Relaxed structures: KLaO2

One point defect at a time was put into KLaO2: K vacancy; La vacancy; La interstitial. The perfect cell has 28 atoms. Its lattice was held, and the atoms relaxed.

A neutral K vacancy in KLaO2 (R-3m), 28-atom cell, spin-polarized, relaxed in PBEsol (VASP):
{"group": "R-3", "cell": {"a": 9.763, "c": 18.526}, "sites": [["K", "18f", 0.0502, 0.8069, 0.6674], ["La", "3b", 0, 0, 0.5], ["La", "18f", 0.0491, 0.8119, 0.162], ["O", "6c", 0, 0, 0.2264], ["O", "18f", 0.0493, 0.8114, 0.4358], ["O", "18f", 0.0499, 0.7986, 0.8947]]}

A neutral La vacancy in KLaO2 (R-3m), 28-atom cell, spin-polarized, relaxed in PBEsol (VASP):
{"group": "R-3", "cell": {"a": 9.763, "c": 18.526}, "sites": [["K", "3b", 0, 0, 0.5], ["K", "18f", 0.0549, 0.8271, 0.1608], ["La", "18f", 0.0486, 0.8054, 0.6665], ["O", "6c", 0, 0, 0.2725], ["O", "18f", 0.0436, 0.8082, 0.3978], ["O", "18f", 0.0504, 0.6077, 0.5947]]}

A neutral La interstitial in KLaO2 (R-3m), 28-atom cell, spin-polarized, relaxed in PBEsol (VASP):
29
Lattice="5.535 1.0652 6.1755 3.69 -4.2609 -6.1755 1.845 5.3261 -6.1755" pbc="T T T"
O 5.59 1.352 -8.097
K 7.471 2.29 -6.181
K 3.694 2.443 -6.195
K 10.526 1.948 -6.085
K 5.639 -0.036 -5.977
O 5.509 -3.302 -4.415
O 1.782 3.284 -4.443
O 3.76 0.244 -4.263
O 7.472 0.107 -4.187
O 5.568 3.197 -4.184
O 9.13 3.206 -4.171
La 1.807 1.128 -3.418
La 3.681 -2.051 -3.257
La 7.349 -2.134 -3.206
La 3.604 4.239 -3.046
La 7.39 4.305 -2.972
La 9.27 1.044 -2.908
La 5.585 1.136 -2.923
O 5.558 -1.097 -1.987
O 9.046 -1.316 -1.864
O 5.42 5.317 -1.922
O 1.8 -0.797 -1.759
O 7.454 2.19 -1.761
O 3.82 2.068 -1.625
La 1.807 1.43 -0.577
K 7.49 -0.02 -0.02
K 5.474 3.214 0.03
K 4.121 -0.33 0.073
O 5.544 1.026 1.797
